Monoclinic K2CdPbPSb from first principles

K2CdPbPSb was built from K2Sn2PSb (P3m1; itself made from NaSnSb by substitution) by replacing Sn by Pb, then making a 2 + 2 superlattice of Pb and Cd (11-20) planes.

How was it computed?
PBE: plane-wave DFT (VASP), gave the structure
PET-OMAD-S: machine-learned potential, relaxed for itself

Computing times, on virtual CPUs of a shared server
Method | k-points | One run
PBE (VASP) | 3×3×2 | 5.2 min on 8 CPUs
PET-OMAD-S | n/a | under 1 s on 1 CPU
One run is the wall time to compute the 24-atom cell from scratch, at fixed geometry with those k-points, plus any analysis of its bands, orbitals and charges, which differs between methods.

Spin-orbit coupling is left out of the properties listed below, though the crystal holds Pb. The formation energy's elemental references include orthorhombic P.

Where are the atoms?
data_K2CdPbPSb
_symmetry_space_group_name_H-M 'Pc'
_symmetry_Int_Tables_number 7
_cell_length_a 11.84
_cell_length_b 9.211
_cell_length_c 7.944
_cell_angle_alpha 90
_cell_angle_beta 90.16
_cell_angle_gamma 90
loop_
_atom_site_label
_atom_site_fract_x
_atom_site_fract_y
_atom_site_fract_z
P1 0.2087 0.1228 0.172
P2 0.1987 0.6275 0.1669
K1 0.0239 0.131 0.8442
K2 0.0347 0.3798 0.327
K3 0.5016 0.1193 0.1631
K4 0.4979 0.6371 0.1625
Cd1 0.2317 0.1236 0.5041
Pb1 0.2914 0.3761 0.0007
Cd2 0.7439 0.1331 0.4922
Pb2 0.8146 0.3882 0.0064
Sb1 0.7083 0.134 0.8387
Sb2 0.6826 0.3873 0.3222

What does the calculation predict?
Method | Band gap (eV) | Formation energy (eV/atom) | Volume per atom (Å³) | Bulk modulus (GPa)
PBE | 0.16 | −0.266 | 36.10 | n/a
PET-OMAD-S | n/a | −0.249 | 34.03 | 20

The PBE gap is so narrow that the bands may be crossed or inverted.

What is known of its stability?
At 0 K, PET-OMAD-S finds no imaginary vibration in a supercell of 48 atoms.